Relaxed structures: MgPtIn

In MgPtIn, a fraction x of the Mg atoms was replaced by Cd. Every composition used one cell of 12 atoms with 4 of these sites, and the atoms and the lattice relaxed.

MgPtIn (F-43m), relaxed in r2SCAN+rVV10+SOC:
{"group": "F-43m", "cell": {"a": 6.289}, "sites": [["In", "4b", 0, 0, 0.5], ["Mg", "4a", 0, 0, 0], ["Pt", "4c", 0.25, 0.25, 0.25]]}

Mg3CdPt4In4 (P-43m), relaxed in PBEsol:
{"group": "P-43m", "cell": {"a": 6.312}, "sites": [["Cd", "1a", 0, 0, 0], ["In", "1b", 0.5, 0.5, 0.5], ["In", "3d", 0, 0, 0.5], ["Mg", "3c", 0, 0.5, 0.5], ["Pt", "4e", 0.2522, 0.2522, 0.2522]]}

Mg3CdPt4In4 (P-43m), relaxed in r2SCAN+rVV10+SOC:
{"group": "P-43m", "cell": {"a": 6.306}, "sites": [["Cd", "1a", 0, 0, 0], ["In", "1b", 0.5, 0.5, 0.5], ["In", "3d", 0, 0, 0.5], ["Mg", "3c", 0, 0.5, 0.5], ["Pt", "4e", 0.2524, 0.2524, 0.2524]]}

Mg3CdPt4In4 (P-43m), relaxed in HISS:
{"group": "P-43m", "cell": {"a": 6.338}, "sites": [["Cd", "1a", 0, 0, 0], ["In", "1b", 0.5, 0.5, 0.5], ["In", "3d", 0, 0, 0.5], ["Mg", "3c", 0, 0.5, 0.5], ["Pt", "4e", 0.2527, 0.2527, 0.2527]]}

MgCdPt2In2 (P-4m2), relaxed in PBEsol:
{"group": "P-4m2", "cell": {"a": 4.467, "c": 6.339}, "sites": [["Cd", "1a", 0, 0, 0], ["In", "1b", 0.5, 0.5, 0], ["In", "1d", 0, 0, 0.5], ["Mg", "1c", 0.5, 0.5, 0.5], ["Pt", "2g", 0, 0.5, 0.745]]}

MgCdPt2In2 (P-4m2), relaxed in r2SCAN+rVV10+SOC:
{"group": "P-4m2", "cell": {"a": 4.464, "c": 6.339}, "sites": [["Cd", "1a", 0, 0, 0], ["In", "1b", 0.5, 0.5, 0], ["In", "1d", 0, 0, 0.5], ["Mg", "1c", 0.5, 0.5, 0.5], ["Pt", "2g", 0, 0.5, 0.7447]]}

MgCdPt2In2 (P-4m2), relaxed in HISS:
{"group": "P-4m2", "cell": {"a": 4.481, "c": 6.384}, "sites": [["Cd", "1a", 0, 0, 0], ["In", "1b", 0.5, 0.5, 0], ["In", "1d", 0, 0, 0.5], ["Mg", "1c", 0.5, 0.5, 0.5], ["Pt", "2g", 0, 0.5, 0.7438]]}

MgCdPt2In2 (P-4m2), relaxed in HSE06:
{"group": "P-4m2", "cell": {"a": 4.496, "c": 6.393}, "sites": [["Cd", "1a", 0, 0, 0], ["In", "1b", 0.5, 0.5, 0], ["In", "1d", 0, 0, 0.5], ["Mg", "1c", 0.5, 0.5, 0.5], ["Pt", "2g", 0, 0.5, 0.7434]]}

MgCd3Pt4In4 (P-43m), relaxed in PBEsol:
{"group": "P-43m", "cell": {"a": 6.337}, "sites": [["Cd", "3d", 0, 0, 0.5], ["In", "1a", 0, 0, 0], ["In", "3c", 0, 0.5, 0.5], ["Mg", "1b", 0.5, 0.5, 0.5], ["Pt", "4e", 0.2529, 0.2529, 0.7471]]}

MgCd3Pt4In4 (P-43m), relaxed in r2SCAN+rVV10+SOC:
{"group": "P-43m", "cell": {"a": 6.338}, "sites": [["Cd", "3d", 0, 0, 0.5], ["In", "1a", 0, 0, 0], ["In", "3c", 0, 0.5, 0.5], ["Mg", "1b", 0.5, 0.5, 0.5], ["Pt", "4e", 0.2531, 0.2531, 0.7469]]}

MgCd3Pt4In4 (P-43m), relaxed in HISS:
{"group": "P-43m", "cell": {"a": 6.369}, "sites": [["Cd", "3d", 0, 0, 0.5], ["In", "1a", 0, 0, 0], ["In", "3c", 0, 0.5, 0.5], ["Mg", "1b", 0.5, 0.5, 0.5], ["Pt", "4e", 0.2535, 0.2535, 0.7465]]}

CdPtIn (F-43m), relaxed in r2SCAN:
{"group": "F-43m", "cell": {"a": 6.392}, "sites": [["Cd", "4a", 0, 0, 0], ["In", "4b", 0, 0, 0.5], ["Pt", "4c", 0.25, 0.25, 0.25]]}

CdPtIn (F-43m), relaxed in PBEsol:
{"group": "F-43m", "cell": {"a": 6.349}, "sites": [["Cd", "4a", 0, 0, 0], ["In", "4b", 0, 0, 0.5], ["Pt", "4c", 0.25, 0.25, 0.25]]}

CdPtIn (F-43m), relaxed in r2SCAN+rVV10+SOC:
{"group": "F-43m", "cell": {"a": 6.354}, "sites": [["Cd", "4a", 0, 0, 0], ["In", "4b", 0, 0, 0.5], ["Pt", "4c", 0.25, 0.25, 0.25]]}

CdPtIn (F-43m), relaxed in HISS:
{"group": "F-43m", "cell": {"a": 6.385}, "sites": [["Cd", "4a", 0, 0, 0], ["In", "4b", 0, 0, 0.5], ["Pt", "4c", 0.25, 0.25, 0.25]]}

CdPtIn (F-43m), relaxed in HSE06:
{"group": "F-43m", "cell": {"a": 6.405}, "sites": [["Cd", "4a", 0, 0, 0], ["In", "4b", 0, 0, 0.5], ["Pt", "4c", 0.25, 0.25, 0.25]]}
